Relaxed structures: CuAgB2Se4

Biaxial strain was applied to CuAgB2Se4 in the (001) plane. Positive strain is tensile. The atoms and the rest of the lattice relaxed, so that the only stress is the imposed one.

CuAgB2Se4 (I-4), relaxed in HSE06 (VASP):
{"group": "I-4", "cell": {"a": 5.541, "c": 9.414}, "sites": [["Ag", "2c", 0, 0.5, 0.25], ["B", "2b", 0, 0, 0.5], ["B", "2d", 0, 0.5, 0.75], ["Cu", "2a", 0, 0, 0], ["Se", "8g", 0.1827, 0.7406, 0.6199]]}

CuAgB2Se4 (I-4), relaxed in LDA (VASP):
{"group": "I-4", "cell": {"a": 5.389, "c": 9.493}, "sites": [["Ag", "2c", 0, 0.5, 0.25], ["B", "2b", 0, 0, 0.5], ["B", "2d", 0, 0.5, 0.75], ["Cu", "2a", 0, 0, 0], ["Se", "8g", 0.1912, 0.739, 0.6194]]}

CuAgB2Se4 (I-4), relaxed in BEEF-vdW (VASP):
{"group": "I-4", "cell": {"a": 5.631, "c": 9.515}, "sites": [["Ag", "2c", 0, 0.5, 0.25], ["B", "2b", 0, 0, 0.5], ["B", "2d", 0, 0.5, 0.75], ["Cu", "2a", 0, 0, 0], ["Se", "8g", 0.1829, 0.7399, 0.6196]]}

CuAgB2Se4 (I-4), +0.5% biaxial strain in the (001) plane, relaxed in HSE06 (VASP):
{"group": "I-4", "cell": {"a": 5.569, "c": 9.352}, "sites": [["Ag", "2c", 0, 0.5, 0.25], ["B", "2b", 0, 0, 0.5], ["B", "2d", 0, 0.5, 0.75], ["Cu", "2a", 0, 0, 0], ["Se", "8g", 0.1822, 0.7407, 0.6199]]}

CuAgB2Se4 (I-4), +0.5% biaxial strain in the (001) plane, relaxed in PBEsol (Quantum ESPRESSO):
{"group": "I-4", "cell": {"a": 5.47, "c": 9.447}, "sites": [["Ag", "2c", 0, 0.5, 0.25], ["B", "2b", 0, 0, 0.5], ["B", "2d", 0, 0.5, 0.75], ["Cu", "2a", 0, 0, 0], ["Se", "8g", 0.1891, 0.7392, 0.6194]]}

CuAgB2Se4 (I-4), +0.5% biaxial strain in the (001) plane, relaxed in r2SCAN (VASP):
{"group": "I-4", "cell": {"a": 5.548, "c": 9.424}, "sites": [["Ag", "2c", 0, 0.5, 0.25], ["B", "2b", 0, 0, 0.5], ["B", "2d", 0, 0.5, 0.75], ["Cu", "2a", 0, 0, 0], ["Se", "8g", 0.186, 0.7394, 0.6194]]}

CuAgB2Se4 (I-4), +0.5% biaxial strain in the (001) plane, relaxed in BEEF-vdW (VASP):
{"group": "I-4", "cell": {"a": 5.659, "c": 9.452}, "sites": [["Ag", "2c", 0, 0.5, 0.25], ["B", "2b", 0, 0, 0.5], ["B", "2d", 0, 0.5, 0.75], ["Cu", "2a", 0, 0, 0], ["Se", "8g", 0.1823, 0.7399, 0.6196]]}

CuAgB2Se4 (I-4), +1% biaxial strain in the (001) plane, relaxed in HSE06 (VASP):
{"group": "I-4", "cell": {"a": 5.597, "c": 9.29}, "sites": [["Ag", "2c", 0, 0.5, 0.25], ["B", "2b", 0, 0, 0.5], ["B", "2d", 0, 0.5, 0.75], ["Cu", "2a", 0, 0, 0], ["Se", "8g", 0.1816, 0.7408, 0.6199]]}

CuAgB2Se4 (I-4), +1% biaxial strain in the (001) plane, relaxed in PBEsol (Quantum ESPRESSO):
{"group": "I-4", "cell": {"a": 5.497, "c": 9.383}, "sites": [["Ag", "2c", 0, 0.5, 0.25], ["B", "2b", 0, 0, 0.5], ["B", "2d", 0, 0.5, 0.75], ["Cu", "2a", 0, 0, 0], ["Se", "8g", 0.1887, 0.7393, 0.6193]]}

CuAgB2Se4 (I-4), +1% biaxial strain in the (001) plane, relaxed in r2SCAN (VASP):
{"group": "I-4", "cell": {"a": 5.576, "c": 9.361}, "sites": [["Ag", "2c", 0, 0.5, 0.25], ["B", "2b", 0, 0, 0.5], ["B", "2d", 0, 0.5, 0.75], ["Cu", "2a", 0, 0, 0], ["Se", "8g", 0.1855, 0.7395, 0.6194]]}

CuAgB2Se4 (I-4), +1% biaxial strain in the (001) plane, relaxed in BEEF-vdW (VASP):
{"group": "I-4", "cell": {"a": 5.687, "c": 9.388}, "sites": [["Ag", "2c", 0, 0.5, 0.25], ["B", "2b", 0, 0, 0.5], ["B", "2d", 0, 0.5, 0.75], ["Cu", "2a", 0, 0, 0], ["Se", "8g", 0.1817, 0.74, 0.6196]]}

CuAgB2Se4 (I-4), +1.5% biaxial strain in the (001) plane, relaxed in HSE06 (VASP):
{"group": "I-4", "cell": {"a": 5.624, "c": 9.232}, "sites": [["Ag", "2c", 0, 0.5, 0.25], ["B", "2b", 0, 0, 0.5], ["B", "2d", 0, 0.5, 0.75], ["Cu", "2a", 0, 0, 0], ["Se", "8g", 0.181, 0.7409, 0.6199]]}

CuAgB2Se4 (I-4), +1.5% biaxial strain in the (001) plane, relaxed in PBEsol (Quantum ESPRESSO):
{"group": "I-4", "cell": {"a": 5.524, "c": 9.318}, "sites": [["Ag", "2c", 0, 0.5, 0.25], ["B", "2b", 0, 0, 0.5], ["B", "2d", 0, 0.5, 0.75], ["Cu", "2a", 0, 0, 0], ["Se", "8g", 0.1882, 0.7394, 0.6193]]}

CuAgB2Se4 (I-4), +1.5% biaxial strain in the (001) plane, relaxed in r2SCAN (VASP):
{"group": "I-4", "cell": {"a": 5.603, "c": 9.298}, "sites": [["Ag", "2c", 0, 0.5, 0.25], ["B", "2b", 0, 0, 0.5], ["B", "2d", 0, 0.5, 0.75], ["Cu", "2a", 0, 0, 0], ["Se", "8g", 0.1849, 0.7395, 0.6194]]}

CuAgB2Se4 (I-4), +1.5% biaxial strain in the (001) plane, relaxed in LDA (VASP):
{"group": "I-4", "cell": {"a": 5.47, "c": 9.302}, "sites": [["Ag", "2c", 0, 0.5, 0.25], ["B", "2b", 0, 0, 0.5], ["B", "2d", 0, 0.5, 0.75], ["Cu", "2a", 0, 0, 0], ["Se", "8g", 0.19, 0.7392, 0.6193]]}

CuAgB2Se4 (I-4), +1.5% biaxial strain in the (001) plane, relaxed in BEEF-vdW (VASP):
{"group": "I-4", "cell": {"a": 5.715, "c": 9.324}, "sites": [["Ag", "2c", 0, 0.5, 0.25], ["B", "2b", 0, 0, 0.5], ["B", "2d", 0, 0.5, 0.75], ["Cu", "2a", 0, 0, 0], ["Se", "8g", 0.1812, 0.7401, 0.6196]]}

CuAgB2Se4 (I-4), +1.5% biaxial strain in the (001) plane, other dimensions held, relaxed in HSE06 (VASP):
{"group": "I-4", "cell": {"a": 5.624, "c": 9.413}, "sites": [["Ag", "2c", 0, 0.5, 0.25], ["B", "2b", 0, 0, 0.5], ["B", "2d", 0, 0.5, 0.75], ["Cu", "2a", 0, 0, 0], ["Se", "8g", 0.1809, 0.7411, 0.6201]]}

CuAgB2Se4 (I-4), +1.5% biaxial strain in the (001) plane, other dimensions held, relaxed in PBEsol (Quantum ESPRESSO):
{"group": "I-4", "cell": {"a": 5.524, "c": 9.511}, "sites": [["Ag", "2c", 0, 0.5, 0.25], ["B", "2b", 0, 0, 0.5], ["B", "2d", 0, 0.5, 0.75], ["Cu", "2a", 0, 0, 0], ["Se", "8g", 0.1884, 0.7395, 0.6195]]}

CuAgB2Se4 (I-4), +1.5% biaxial strain in the (001) plane, other dimensions held, relaxed in r2SCAN (VASP):
{"group": "I-4", "cell": {"a": 5.603, "c": 9.486}, "sites": [["Ag", "2c", 0, 0.5, 0.25], ["B", "2b", 0, 0, 0.5], ["B", "2d", 0, 0.5, 0.75], ["Cu", "2a", 0, 0, 0], ["Se", "8g", 0.185, 0.7397, 0.6196]]}

CuAgB2Se4 (I-4), +1.5% biaxial strain in the (001) plane, other dimensions held, relaxed in BEEF-vdW (VASP):
{"group": "I-4", "cell": {"a": 5.715, "c": 9.515}, "sites": [["Ag", "2c", 0, 0.5, 0.25], ["B", "2b", 0, 0, 0.5], ["B", "2d", 0, 0.5, 0.75], ["Cu", "2a", 0, 0, 0], ["Se", "8g", 0.1812, 0.7403, 0.6198]]}
